Relaxed structures from a DFT study of interstitial Mn in Si3N4 (P31c)

They can include metastable forms and reference structures, such as a clean host or a free molecule. Learned potentials proposed many of the starting structures, and made any amorphous part.

A periodic cell (MnN48Si36, charge +3, atomic moments summing to 2 μB), relaxed in r2SCAN:
85
Lattice="3.8763 -6.7139 5.6197 -7.7525 0 5.6197 -3.8763 -6.7139 -5.6197" pbc="T T T"
N -3.902 -6.699 -3.975
N -2.607 -8.857 -2.591
N -6.336 -6.724 -2.579
N -2.62 -4.618 -2.598
N -1.701 -11.126 -1.262
N -5.032 -9.332 -1.285
N -8.783 -6.413 -1.276
N -1.03 -6.389 -1.265
N -5.557 -4.403 -1.285
N -1.172 -2.613 -1.284
Si -3.546 -8.398 -1.157
N -3.872 -6.716 -1.169
Si -5.493 -6.125 -1.189
Si -2.567 -5.58 -1.158
Si -1.361 -9.992 -0.003
Si -6.108 -9.671 -0.01
Si -0.221 -7.255 -0.004
Si -7.963 -7.163 0.008
Si -5.225 -3.28 -0.003
Si -2.309 -2.888 -0.002
N -2.64 -8.835 0.222
N -6.32 -6.72 0.214
N -2.665 -4.577 0.223
N -1.138 -10.77 1.533
N -1.011 -7.058 1.532
N -5.043 -4.111 1.531
N -1.673 -2.315 1.529
Si 0.307 -11.712 1.647
N -5.686 -9.037 1.61
Si -10.404 -7.836 1.631
Si -2.548 -7.846 1.649
Si -5.484 -7.222 1.633
N -8.768 -7.068 1.587
N -3.865 -6.717 1.645
Si -3.561 -5.003 1.636
Si -1.654 -0.585 1.638
Mn -7.748 -8.927 2.146
N -3.848 -11.21 2.481
N -0.014 -4.492 2.478
N -7.758 -4.438 2.481
Si -4.084 -12.899 2.794
Si -2.28 -10.53 2.811
Si -0.224 -6.191 2.811
Si -6.178 -3.803 2.789
Si -1.368 -3.454 2.785
Si -9.133 -3.422 2.811
Si -5.157 -10.207 2.872
Si -7.998 -6.073 2.854
Si 1.521 -3.87 2.862
N -6.504 -11.301 3.034
N -2.693 -8.857 3.024
N -6.378 -6.728 3.025
N 1.431 -6.669 3.021
N -2.648 -4.592 3.035
N -6.524 -2.127 3.041
N -1.03 -6.417 4.336
N -5.563 -4.41 4.335
N -5.024 -9.35 4.359
N -3.883 -6.724 4.45
Si -2.557 -5.619 4.429
Si -7.464 -1.7 4.434
Si -6.457 -12.314 4.465
Si -3.553 -8.423 4.463
Si -5.503 -6.161 4.459
Si 2.236 -6.149 4.466
N -7.755 -8.952 5.188
N -0.004 -8.955 5.319
Si -6.179 -9.617 5.618
Si -0.229 -7.271 5.619
Si -5.32 -3.314 5.611
N -3.882 -2.236 5.62
N -6.542 -11.301 5.84
N -2.634 -8.842 5.842
N -6.333 -6.726 5.839
N 1.41 -6.735 5.843
N -2.658 -4.601 5.831
N -6.535 -2.122 5.84
N -5.614 -9.027 7.151
N -1.042 -7.011 7.151
N -4.957 -4.007 7.221
Si -2.553 -7.853 7.256
Si -5.523 -7.303 7.266
N -3.886 -6.738 7.261
Si -3.505 -5.087 7.259
N -3.882 -6.717 10.075

A periodic cell (MnN48Si36, charge +3, atomic moments summing to 4 μB), relaxed in r2SCAN:
85
Lattice="3.8763 -6.7139 5.6197 -7.7525 0 5.6197 -3.8763 -6.7139 -5.6197" pbc="T T T"
N -3.869 -6.717 -3.986
N -2.598 -8.865 -2.591
N -6.315 -6.704 -2.603
N -2.607 -4.621 -2.609
N -1.688 -11.116 -1.299
N -5.017 -9.351 -1.294
N -8.771 -6.391 -1.293
N -1.018 -6.41 -1.297
N -5.55 -4.402 -1.295
N -1.161 -2.617 -1.295
Si -3.554 -8.435 -1.177
N -3.865 -6.725 -1.178
Si -5.505 -6.126 -1.188
Si -2.548 -5.587 -1.174
Si -1.373 -10.008 -0.006
Si -6.186 -9.618 -0.045
Si -7.955 -7.272 -0.045
Si -0.216 -7.239 -0.007
Si -5.218 -3.277 -0.015
Si -2.302 -2.893 -0.015
N -2.629 -8.837 0.209
N -6.321 -6.736 0.197
N -2.66 -4.586 0.207
N -1.127 -10.779 1.522
N -1.008 -7.066 1.522
N -5.037 -4.104 1.518
N -1.674 -2.322 1.516
Si 0.324 -11.715 1.637
N -5.674 -9.033 1.564
Si -10.321 -7.856 1.615
Si -2.544 -7.855 1.636
Si -5.51 -7.279 1.614
N -8.72 -7.121 1.562
N -3.872 -6.723 1.636
Si -3.562 -4.998 1.627
Si -1.64 -0.598 1.627
N -3.843 -11.211 2.453
N -0.025 -4.496 2.454
N -7.747 -4.448 2.455
Si -4.077 -12.896 2.786
Si -2.282 -10.541 2.8
Si -5.154 -10.184 2.793
Si -0.224 -6.184 2.799
Si -7.983 -6.098 2.793
Si 1.521 -3.877 2.792
Si -6.171 -3.806 2.787
Si -1.368 -3.451 2.786
Si -9.108 -3.432 2.8
N -6.528 -11.256 3.029
Mn -7.75 -8.961 2.96
N -2.686 -8.862 3.011
N -6.366 -6.747 3.028
N 1.433 -6.672 3.009
N -2.638 -4.61 3.017
N -6.537 -2.126 3.017
N -5.031 -9.343 4.321
N -1.025 -6.421 4.325
N -5.579 -4.412 4.326
Si -6.42 -12.299 4.443
Si -3.553 -8.432 4.446
N -3.88 -6.721 4.441
Si -5.518 -6.135 4.443
Si 2.239 -6.138 4.445
Si -2.542 -5.6 4.432
Si -7.444 -1.715 4.432
N -7.748 -8.957 5.159
N 0.005 -8.956 5.298
N -3.872 -2.242 5.254
Si -6.149 -9.626 5.612
Si -0.216 -7.272 5.605
Si -5.227 -3.264 5.573
N -6.536 -11.299 5.83
N -2.629 -8.833 5.827
N -6.326 -6.737 5.829
N 1.43 -6.736 5.826
N -2.663 -4.588 5.817
N -6.508 -2.117 5.818
N -5.604 -9.027 7.141
N -1.026 -7.014 7.135
Si -2.535 -7.846 7.247
Si -3.537 -5.021 7.234
N -4.975 -4.001 7.181
Si -5.519 -7.302 7.255
N -3.875 -6.717 7.252
N -3.869 -6.709 10.059

A periodic cell (MnN48Si36, charge +1, atomic moments summing to 3.8 μB), relaxed in r2SCAN:
85
Lattice="3.8763 -6.7139 5.6197 -7.7525 0 5.6197 -3.8763 -6.7139 -5.6197" pbc="T T T"
N -3.876 -6.711 -3.978
N -2.673 -8.86 -2.589
N -6.325 -6.691 -2.594
N -2.632 -4.605 -2.595
N -1.704 -11.116 -1.288
N -5.039 -9.34 -1.274
N -8.778 -6.396 -1.277
N -1.027 -6.389 -1.274
N -5.559 -4.396 -1.281
N -1.166 -2.616 -1.281
Si -3.576 -8.413 -1.165
N -3.877 -6.714 -1.165
Si -5.503 -6.128 -1.175
Si -2.566 -5.585 -1.165
Si -1.371 -9.994 -0.008
Si -6.19 -9.618 -0.009
Si -7.967 -7.262 -0.015
Si -0.22 -7.253 -0.01
Si -5.223 -3.272 0.001
Si -2.305 -2.89 0.001
N -2.637 -8.83 0.214
N -6.328 -6.732 0.212
N -2.67 -4.577 0.22
N -1.144 -10.781 1.529
N -1.012 -7.059 1.528
N -5.041 -4.101 1.532
N -1.687 -2.313 1.533
Si 0.314 -11.723 1.642
N -5.633 -9.024 1.564
Si -10.33 -7.846 1.635
Si -2.557 -7.843 1.641
Si -5.497 -7.269 1.632
N -8.749 -7.08 1.562
N -3.87 -6.716 1.64
Si -3.567 -5.009 1.64
Si -1.632 -0.58 1.638
N -3.866 -11.19 2.486
N -7.758 -4.461 2.482
N -0.035 -4.493 2.481
Si -4.087 -12.879 2.804
Si -2.295 -10.53 2.811
Si -5.194 -10.155 2.835
Mn -7.72 -9.112 2.779
Si -0.227 -6.183 2.809
Si -7.98 -6.133 2.817
Si 1.516 -3.851 2.805
Si -6.183 -3.815 2.803
Si -9.118 -3.437 2.811
Si -1.374 -3.443 2.808
N -6.518 -11.291 3.035
N -2.671 -8.848 3.026
N -6.343 -6.709 3.03
N 1.422 -6.684 3.021
N -2.648 -4.599 3.031
N -6.544 -2.131 3.029
N -1.032 -6.415 4.338
N -5.579 -4.405 4.34
N -4.998 -9.351 4.367
Si 2.242 -6.141 4.45
Si -2.561 -5.598 4.446
Si -7.449 -1.699 4.445
Si -6.439 -12.31 4.458
Si -3.544 -8.412 4.461
N -3.878 -6.717 4.452
Si -5.503 -6.137 4.452
N -7.754 -8.957 5.186
N 0.002 -8.95 5.313
N -3.884 -2.242 5.306
Si -6.166 -9.613 5.615
Si -0.223 -7.264 5.621
Si -5.246 -3.269 5.602
N -6.546 -11.293 5.836
N -2.619 -8.822 5.842
N -6.33 -6.74 5.832
N 1.421 -6.731 5.836
N -2.667 -4.586 5.834
N -6.519 -2.114 5.833
N -5.604 -9.026 7.155
N -1.029 -7.01 7.154
N -5.029 -4.064 7.169
Si -2.554 -7.834 7.263
Si -5.512 -7.295 7.261
N -3.88 -6.719 7.263
Si -3.554 -5.023 7.25
N -3.879 -6.711 10.071

A periodic cell (MnN48Si36, charge -1, atomic moments summing to 3.7 μB), relaxed in r2SCAN:
85
Lattice="3.8763 -6.7139 5.6197 -7.7525 0 5.6197 -3.8763 -6.7139 -5.6197" pbc="T T T"
N -3.893 -6.717 -3.953
N -2.691 -8.866 -2.591
N -6.371 -6.637 -2.607
N -2.641 -4.606 -2.587
N -1.704 -11.124 -1.267
N -5.052 -9.333 -1.292
N -1.02 -6.406 -1.269
N -5.583 -4.374 -1.292
N -1.166 -2.643 -1.274
Si -3.592 -8.415 -1.153
N -3.892 -6.706 -1.167
N -8.762 -6.472 -1.218
Si -5.526 -6.101 -1.192
Si -2.563 -5.595 -1.163
Si -1.359 -9.992 0.012
Si -7.926 -7.274 0.022
Si -0.218 -7.275 0.01
Si -5.242 -3.255 -0.016
Si -2.314 -2.878 -0.003
Si -6.123 -9.65 0.064
N -2.604 -8.801 0.196
N -6.327 -6.671 0.215
N -2.66 -4.563 0.21
N -5.25 -8.915 1.376
N -1.2 -10.817 1.543
N -1.022 -7.022 1.531
N -5.033 -4.067 1.524
N -1.704 -2.303 1.533
Si -10.335 -7.853 1.645
Si -2.565 -7.829 1.641
Si -5.434 -7.238 1.589
N -8.755 -7.074 1.573
N -3.825 -6.649 1.64
Si -3.551 -4.97 1.638
Si 0.278 -11.724 1.662
Si -1.665 -0.562 1.651
Mn -7.644 -9.111 2.32
N -3.98 -11.122 2.525
N -7.758 -4.474 2.496
N -0.032 -4.488 2.499
Si -4.184 -12.801 2.825
Si -2.394 -10.524 2.802
Si -5.509 -10.064 2.804
Si -7.954 -6.158 2.826
Si -0.218 -6.181 2.807
Si 1.533 -3.855 2.823
Si -6.182 -3.812 2.798
Si -9.117 -3.446 2.811
Si -1.366 -3.432 2.812
N -2.654 -8.823 3.032
N -6.295 -6.66 2.993
N 1.427 -6.695 3.019
N -2.642 -4.58 3.03
N -6.56 -2.131 3.025
N -6.411 -11.61 3.065
N -1.024 -6.428 4.327
N -5.562 -4.393 4.331
N -5.027 -9.349 4.389
Si -3.578 -8.43 4.445
N -3.875 -6.72 4.437
Si -5.491 -6.135 4.443
Si -2.553 -5.613 4.427
Si -6.424 -12.409 4.525
Si 2.24 -6.149 4.452
Si -7.456 -1.728 4.454
N -7.749 -8.969 5.346
N -0.004 -8.946 5.302
N -3.848 -2.267 5.421
Si -6.169 -9.627 5.633
Si -0.236 -7.262 5.63
Si -5.246 -3.29 5.629
N -2.631 -8.811 5.837
N -6.331 -6.734 5.822
N 1.406 -6.734 5.834
N -2.618 -4.628 5.811
N -6.517 -2.13 5.84
N -6.558 -11.321 5.863
N -5.105 -4.159 7.141
N -5.577 -9.029 7.168
Si -5.492 -7.283 7.247
N -1.031 -7.029 7.16
N -3.886 -6.693 7.244
Si -2.578 -7.809 7.259
Si -3.504 -4.94 7.284
N -3.905 -6.765 10.135

A periodic cell (MnN48Si36, charge -3), relaxed in r2SCAN:
85
Lattice="3.8763 -6.7139 5.6197 -7.7525 0 5.6197 -3.8763 -6.7139 -5.6197" pbc="T T T"
N -3.903 -6.715 -3.965
N -2.7 -8.869 -2.59
N -2.616 -4.626 -2.6
N -6.312 -6.661 -2.518
N -1.706 -11.134 -1.308
N -5.068 -9.369 -1.279
N -8.813 -6.43 -1.281
N -1.032 -6.426 -1.253
N -1.176 -2.648 -1.253
Si -3.603 -8.42 -1.165
N -3.866 -6.729 -1.159
Si -2.561 -5.597 -1.133
Si -5.419 -5.918 -0.932
Si -1.324 -9.998 -0.071
Si -6.2 -9.603 0.02
Si -8.033 -7.304 0.004
Si -0.186 -7.289 -0.016
Si -5.244 -3.334 0.003
Si -2.361 -2.92 0.015
N -2.601 -8.871 0.168
N -6.425 -6.805 0.224
N -2.66 -4.596 0.24
Mn -6.028 -5.023 1.182
N -1.156 -10.823 1.432
N -5.575 -9.014 1.532
N -0.954 -7.109 1.534
N -8.826 -7.03 1.543
N -1.723 -2.31 1.544
Si 0.307 -11.732 1.649
Si -2.489 -7.907 1.615
Si -3.86 -5.058 1.566
Si -10.353 -7.835 1.666
Si -5.431 -7.19 1.668
N -3.749 -6.85 1.658
Si -1.672 -0.57 1.71
N -4.764 -3.424 1.757
N -3.901 -11.213 2.457
N -7.73 -4.509 2.533
N -0.042 -4.495 2.488
Si -2.315 -10.553 2.699
Si -4.065 -12.903 2.828
Si -5.231 -10.154 2.783
Si -7.97 -6.2 2.825
Si -0.238 -6.189 2.81
Si 1.522 -3.842 2.808
Si -9.078 -3.472 2.824
Si -1.449 -3.488 2.794
Si -6.047 -3.749 2.885
N -6.525 -11.311 3.028
N -2.671 -8.89 2.985
N 1.418 -6.703 3.038
N -2.692 -4.662 2.987
N -6.403 -6.873 3.131
N -6.632 -2.107 3.063
N -1.559 -11.013 4.106
N -5.007 -9.374 4.337
N -1.041 -6.404 4.346
Si -6.451 -12.315 4.441
Si -3.545 -8.419 4.408
N -3.902 -6.724 4.443
Si -5.525 -6.145 4.436
Si -2.593 -5.596 4.412
N -5.62 -4.408 4.443
Si 2.218 -6.147 4.474
Si -7.489 -1.704 4.479
N 0.002 -8.946 5.203
N -7.716 -8.975 5.259
N -3.921 -2.274 5.328
Si -6.151 -9.628 5.612
Si -0.239 -7.305 5.615
Si -5.264 -3.288 5.673
N -6.53 -11.311 5.835
N -2.614 -8.759 5.781
N -2.694 -4.591 5.834
N -6.312 -6.749 5.857
N 1.401 -6.73 5.862
N -6.539 -2.113 5.863
N -5.561 -9.052 7.157
N -1.02 -7.03 7.164
N -5.052 -4.102 7.19
Si -2.54 -7.873 7.257
Si -5.5 -7.311 7.274
N -3.875 -6.726 7.28
Si -3.573 -5.03 7.262
N -3.905 -6.709 10.105

A periodic cell (MnN48Si36, charge -3, atomic moments summing to 2.2 μB), relaxed in r2SCAN:
85
Lattice="3.8763 -6.7139 5.6197 -7.7525 0 5.6197 -3.8763 -6.7139 -5.6197" pbc="T T T"
N -3.953 -6.722 -3.964
N -2.689 -8.851 -2.605
N -6.378 -6.649 -2.61
N -2.689 -4.605 -2.578
N -1.704 -11.133 -1.258
N -5.039 -9.351 -1.343
N -5.562 -4.361 -1.317
N -1.183 -2.671 -1.285
Si -3.588 -8.416 -1.163
N -3.888 -6.716 -1.189
N -8.769 -6.474 -1.237
N -1.019 -6.418 -1.236
Si -5.512 -6.086 -1.205
Si -2.547 -5.614 -1.177
Si -1.35 -9.995 0.017
Si -6.084 -9.623 0.034
Si -0.225 -7.282 0.016
Si -5.237 -3.277 -0.007
Si -2.329 -2.909 -0.019
Si -7.905 -7.21 0.078
N -2.584 -8.802 0.171
N -6.317 -6.58 0.19
N -2.671 -4.59 0.211
N -5.109 -8.967 1.276
N -1.213 -10.822 1.538
N -1.036 -7.036 1.545
N -8.951 -6.926 1.458
N -5.003 -4.058 1.521
N -1.722 -2.323 1.516
Si -10.38 -7.833 1.612
Si -2.625 -7.834 1.627
N -3.895 -6.704 1.639
Si -3.582 -5.04 1.63
Si -1.694 -0.579 1.65
Si 0.263 -11.739 1.663
Si -5.664 -7.308 1.678
Mn -7.616 -8.715 2.142
N -3.989 -11.13 2.527
N -7.811 -4.585 2.505
N 0.008 -4.495 2.475
Si -4.183 -12.798 2.828
Si -2.414 -10.528 2.795
Si -5.608 -9.94 2.767
Si -7.861 -6.421 2.825
Si -0.22 -6.187 2.803
Si -6.183 -4.083 2.835
Si 1.565 -3.826 2.837
Si -9.101 -3.521 2.806
Si -1.357 -3.46 2.776
N -2.659 -8.824 3.031
N 1.427 -6.71 3.024
N -6.068 -6.148 2.988
N -2.621 -4.619 3.014
N -6.583 -2.256 3.012
N -6.454 -11.544 3.063
N -1.005 -6.402 4.345
N -5.042 -9.328 4.388
Si -3.577 -8.428 4.444
Si -7.45 -1.784 4.425
Si -6.421 -12.407 4.507
N -3.831 -6.713 4.511
Si 2.248 -6.165 4.456
Si -5.418 -6.037 4.541
Si -2.535 -5.596 4.451
N -5.5 -4.318 4.472
N -0.009 -8.952 5.286
N -7.74 -8.976 5.376
N -3.807 -2.212 5.424
Si -6.171 -9.638 5.638
Si -0.244 -7.277 5.635
Si -5.197 -3.196 5.706
N -6.592 -11.324 5.848
N -2.632 -8.84 5.826
N -6.316 -6.748 5.841
N 1.394 -6.743 5.829
N -2.635 -4.599 5.842
N -6.56 -2.152 5.848
N -5.573 -9.067 7.177
N -1.044 -7.056 7.168
N -4.984 -4.057 7.228
Si -2.571 -7.906 7.289
Si -5.497 -7.334 7.265
N -3.881 -6.754 7.271
Si -3.513 -5.029 7.298
N -3.896 -6.792 10.11

A periodic cell (MnN48Si36, charge -2, atomic moments summing to 1.1 μB), relaxed in r2SCAN:
85
Lattice="3.8763 -6.7139 5.6197 -7.7525 0 5.6197 -3.8763 -6.7139 -5.6197" pbc="T T T"
N -3.897 -6.714 -3.965
N -2.69 -8.865 -2.59
N -2.62 -4.622 -2.603
N -6.311 -6.678 -2.528
N -1.707 -11.128 -1.305
N -5.062 -9.37 -1.279
N -8.796 -6.42 -1.272
N -1.028 -6.409 -1.25
N -1.175 -2.644 -1.254
Si -3.595 -8.426 -1.169
N -3.863 -6.731 -1.167
Si -2.564 -5.594 -1.143
Si -5.438 -5.978 -1.037
Si -1.328 -9.992 -0.067
Si -6.195 -9.618 0.012
Si -8.017 -7.298 0.01
Si -0.196 -7.284 -0.007
Si -5.24 -3.329 -0.01
Si -2.351 -2.915 0.016
N -2.606 -8.86 0.176
N -6.384 -6.794 0.229
N -2.668 -4.593 0.233
Mn -6.042 -5.031 1.125
N -1.157 -10.817 1.439
N -5.581 -9.034 1.535
N -0.972 -7.093 1.535
N -8.809 -7.021 1.548
N -1.718 -2.316 1.545
Si 0.305 -11.729 1.642
Si -2.504 -7.891 1.619
Si -3.812 -5.053 1.553
Si -10.341 -7.833 1.665
Si -5.444 -7.257 1.689
N -3.783 -6.832 1.66
Si -1.661 -0.579 1.692
N -4.803 -3.512 1.78
N -3.901 -11.216 2.449
N -7.722 -4.485 2.531
N -0.034 -4.495 2.488
Si -2.323 -10.545 2.695
Si -4.071 -12.903 2.825
Si -5.232 -10.168 2.792
Si -7.976 -6.186 2.836
Si -0.239 -6.186 2.814
Si 1.529 -3.838 2.806
Si -9.092 -3.459 2.823
Si -1.434 -3.491 2.795
Si -6.082 -3.73 2.918
N -6.521 -11.321 3.029
N -2.678 -8.883 2.986
N 1.415 -6.703 3.041
N -2.679 -4.669 2.983
N -6.388 -6.828 3.116
N -6.625 -2.089 3.071
N -1.599 -11.034 4.12
N -5.013 -9.371 4.337
N -1.039 -6.41 4.349
Si -6.447 -12.315 4.449
Si -3.547 -8.422 4.416
N -3.902 -6.727 4.446
Si -2.589 -5.603 4.414
N -5.611 -4.413 4.438
Si -5.522 -6.15 4.461
Si 2.218 -6.14 4.475
Si -7.489 -1.692 4.488
N 0 -8.954 5.225
N -7.723 -8.966 5.261
N -3.906 -2.265 5.325
Si -6.158 -9.623 5.612
Si -0.24 -7.304 5.619
Si -5.253 -3.282 5.672
N -6.528 -11.307 5.837
N -2.614 -8.767 5.791
N -2.693 -4.596 5.831
N -6.319 -6.75 5.863
N 1.402 -6.735 5.861
N -6.527 -2.108 5.86
N -5.566 -9.047 7.158
N -1.019 -7.042 7.17
N -5.046 -4.098 7.187
Si -2.55 -7.861 7.258
Si -5.504 -7.309 7.28
N -3.88 -6.723 7.278
Si -3.572 -5.029 7.263
N -3.904 -6.702 10.108

A periodic cell (MnN48Si36, charge -2, atomic moments summing to 3 μB), relaxed in r2SCAN:
85
Lattice="3.8763 -6.7139 5.6197 -7.7525 0 5.6197 -3.8763 -6.7139 -5.6197" pbc="T T T"
N -3.916 -6.712 -3.954
N -2.712 -8.867 -2.595
N -6.394 -6.625 -2.608
N -2.647 -4.601 -2.588
N -1.685 -11.116 -1.284
N -5.056 -9.344 -1.298
N -1.03 -6.393 -1.252
N -5.56 -4.353 -1.306
N -1.173 -2.645 -1.266
Si -3.606 -8.418 -1.158
N -3.897 -6.706 -1.182
Si -5.53 -6.084 -1.213
Si -2.576 -5.593 -1.162
N -8.732 -6.511 -1.138
Si -1.351 -9.98 -0.004
Si -0.227 -7.27 0.019
Si -5.245 -3.245 -0.015
Si -2.326 -2.882 0.003
Si -6.108 -9.681 0.08
Si -7.867 -7.309 0.109
N -2.593 -8.789 0.178
N -6.303 -6.619 0.2
N -2.679 -4.566 0.213
N -5.151 -8.951 1.343
N -1.193 -10.802 1.528
N -1.042 -7.018 1.533
N -5.042 -4.057 1.525
N -1.719 -2.303 1.537
Si -2.602 -7.824 1.634
Si -5.519 -7.297 1.586
N -8.789 -7.07 1.612
N -3.878 -6.663 1.643
Si -3.578 -4.992 1.638
Si 0.273 -11.722 1.658
Si -10.354 -7.849 1.652
Si -1.691 -0.554 1.661
Mn -7.491 -9.004 2.122
N -3.95 -11.123 2.524
N -7.768 -4.473 2.502
N -0.031 -4.492 2.501
Si -2.381 -10.516 2.794
Si -5.505 -10.093 2.793
Si -7.966 -6.159 2.844
Si -0.226 -6.184 2.808
Si -6.191 -3.807 2.797
Si 1.541 -3.844 2.806
Si -9.122 -3.438 2.812
Si -1.373 -3.441 2.811
Si -4.26 -12.783 2.863
N -6.259 -11.753 3.046
N -2.648 -8.816 3.029
N -6.317 -6.667 3.023
N 1.421 -6.696 3.025
N -2.647 -4.598 3.02
N -6.578 -2.127 3.022
N -1.029 -6.438 4.326
N -5.57 -4.388 4.326
N -5.026 -9.359 4.391
Si -3.586 -8.433 4.436
N -3.889 -6.725 4.436
Si -2.56 -5.626 4.425
Si -5.501 -6.129 4.453
Si 2.243 -6.144 4.452
Si -7.46 -1.727 4.46
Si -6.387 -12.443 4.554
N -7.742 -8.958 5.348
N -0.007 -8.941 5.298
N -3.839 -2.292 5.395
Si -6.167 -9.622 5.632
Si -0.24 -7.259 5.638
Si -5.244 -3.29 5.631
N -2.64 -8.805 5.834
N -6.341 -6.725 5.834
N 1.401 -6.727 5.829
N -2.599 -4.655 5.805
N -6.52 -2.129 5.843
N -6.564 -11.316 5.858
N -5.124 -4.174 7.122
N -5.574 -9.019 7.169
N -1.025 -7.052 7.168
Si -2.591 -7.79 7.258
Si -5.481 -7.261 7.251
N -3.886 -6.664 7.255
Si -3.46 -4.846 7.328
N -3.904 -6.764 10.147

A periodic cell (MnN48Si36, atomic moments summing to 3 μB), relaxed in r2SCAN:
85
Lattice="3.8763 -6.7139 5.6197 -7.7525 0 5.6197 -3.8763 -6.7139 -5.6197" pbc="T T T"
N -3.873 -6.726 -3.974
N -2.678 -8.861 -2.58
N -6.318 -6.696 -2.592
N -2.633 -4.607 -2.592
N -1.708 -11.12 -1.261
N -5.047 -9.347 -1.259
N -8.767 -6.41 -1.26
N -1.024 -6.394 -1.262
N -5.548 -4.389 -1.281
N -1.183 -2.612 -1.283
Si -3.58 -8.421 -1.156
N -3.87 -6.717 -1.167
Si -5.489 -6.121 -1.182
Si -2.561 -5.591 -1.164
Si -1.359 -9.989 0.005
Si -6.194 -9.649 0.025
Si -7.934 -7.255 0.024
Si -0.22 -7.262 0.005
Si -5.228 -3.271 0.008
Si -2.31 -2.894 0.007
N -2.638 -8.831 0.224
N -6.308 -6.7 0.203
N -2.677 -4.581 0.22
N -1.151 -10.802 1.536
N -1.029 -7.034 1.535
N -5.04 -4.088 1.543
N -1.694 -2.323 1.541
Si 0.313 -11.74 1.644
N -5.552 -9.04 1.554
Si -10.303 -7.868 1.633
Si -2.571 -7.834 1.645
Si -5.537 -7.291 1.633
N -8.781 -7.005 1.554
N -3.889 -6.716 1.645
Si -3.573 -5.018 1.642
Si -1.625 -0.588 1.642
Mn -7.76 -8.964 2.137
N -3.858 -11.202 2.508
N -7.756 -4.456 2.507
N -0.022 -4.491 2.508
Si -4.087 -12.889 2.822
Si -2.293 -10.531 2.813
Si -5.202 -10.173 2.833
Si -0.223 -6.182 2.814
Si -7.976 -6.133 2.832
Si -6.18 -3.81 2.822
Si 1.541 -3.843 2.833
Si -9.119 -3.436 2.812
Si -1.368 -3.448 2.823
N -6.498 -11.318 3.04
N -2.672 -8.849 3.029
N -6.336 -6.684 3.039
N 1.424 -6.693 3.029
N -2.642 -4.612 3.028
N -6.553 -2.125 3.028
N -1.027 -6.432 4.34
N -5.026 -9.349 4.359
Si -2.558 -5.618 4.438
N -5.574 -4.389 4.359
Si -7.466 -1.695 4.437
Si -6.428 -12.32 4.463
Si -3.563 -8.419 4.456
N -3.884 -6.723 4.452
Si -5.504 -6.123 4.463
Si 2.241 -6.138 4.456
N -7.755 -8.954 5.285
N -0.002 -8.954 5.321
N -3.88 -2.241 5.315
Si -6.181 -9.612 5.625
Si -0.22 -7.269 5.628
Si -5.263 -3.246 5.644
N -6.543 -11.299 5.843
N -2.63 -8.824 5.839
N -6.33 -6.733 5.843
N 1.424 -6.742 5.841
N -2.647 -4.622 5.824
N -6.556 -2.115 5.822
N -5.578 -9.025 7.154
N -1.023 -7.022 7.162
N -5.059 -4.11 7.172
Si -2.561 -7.829 7.262
Si -5.5 -7.289 7.265
N -3.873 -6.707 7.265
Si -3.547 -4.991 7.253
N -3.882 -6.708 10.072

A periodic cell (MnN48Si36, charge +2, atomic moments summing to 4.7 μB), relaxed in r2SCAN:
85
Lattice="3.8763 -6.7139 5.6197 -7.7525 0 5.6197 -3.8763 -6.7139 -5.6197" pbc="T T T"
N -3.873 -6.716 -3.976
N -2.59 -8.865 -2.575
N -6.324 -6.703 -2.591
N -2.61 -4.619 -2.6
N -1.691 -11.119 -1.285
N -5.019 -9.345 -1.283
N -8.784 -6.392 -1.281
N -1.031 -6.41 -1.286
N -5.555 -4.404 -1.284
N -1.166 -2.613 -1.284
Si -3.555 -8.418 -1.166
N -3.872 -6.724 -1.169
Si -5.499 -6.135 -1.177
Si -2.57 -5.589 -1.163
Si -1.376 -10.003 0.002
Si -6.188 -9.616 -0.031
Si -7.965 -7.272 -0.032
Si -0.223 -7.239 0.004
Si -5.227 -3.277 -0.002
Si -2.307 -2.89 -0.002
N -2.635 -8.837 0.222
N -6.334 -6.733 0.209
N -2.667 -4.58 0.219
N -1.133 -10.779 1.532
N -1.018 -7.061 1.532
N -5.044 -4.109 1.528
N -1.677 -2.316 1.529
Si 0.318 -11.728 1.646
N -5.682 -9.026 1.576
Si -10.339 -7.853 1.627
Si -2.565 -7.846 1.647
Si -5.508 -7.269 1.626
N -8.724 -7.131 1.579
N -3.881 -6.722 1.644
Si -3.567 -5.014 1.638
Si -1.633 -0.585 1.638
N -3.855 -11.208 2.47
N -0.029 -4.491 2.468
N -7.752 -4.446 2.464
Si -4.084 -12.895 2.801
Si -2.29 -10.54 2.812
Si -5.168 -10.174 2.809
Si -0.232 -6.18 2.812
Si -7.994 -6.097 2.807
Si 1.525 -3.876 2.807
Si -6.176 -3.803 2.799
Si -9.115 -3.427 2.81
Si -1.375 -3.45 2.8
N -6.535 -11.247 3.043
Mn -7.766 -8.921 2.965
N -2.692 -8.862 3.023
N -6.382 -6.755 3.043
N 1.423 -6.669 3.021
N -2.645 -4.605 3.029
N -6.542 -2.126 3.029
N -5.038 -9.334 4.335
N -1.036 -6.42 4.336
N -5.586 -4.414 4.336
Si -2.564 -5.604 4.444
Si -7.448 -1.697 4.443
Si -6.443 -12.302 4.453
Si -3.557 -8.414 4.458
N -3.888 -6.718 4.451
Si -5.513 -6.146 4.453
Si 2.243 -6.147 4.457
N -7.756 -8.953 5.158
N -0.002 -8.954 5.313
N -3.878 -2.243 5.269
Si -6.161 -9.62 5.621
Si -0.226 -7.268 5.618
Si -5.234 -3.269 5.588
N -6.543 -11.293 5.84
N -2.635 -8.835 5.84
N -6.337 -6.733 5.841
N 1.418 -6.736 5.839
N -2.663 -4.584 5.83
N -6.513 -2.121 5.829
N -1.037 -7.01 7.149
N -5.611 -9.021 7.151
Si -3.542 -5.028 7.248
N -4.979 -4.003 7.193
Si -2.559 -7.837 7.257
Si -5.513 -7.289 7.266
N -3.882 -6.712 7.263
N -3.876 -6.708 10.071
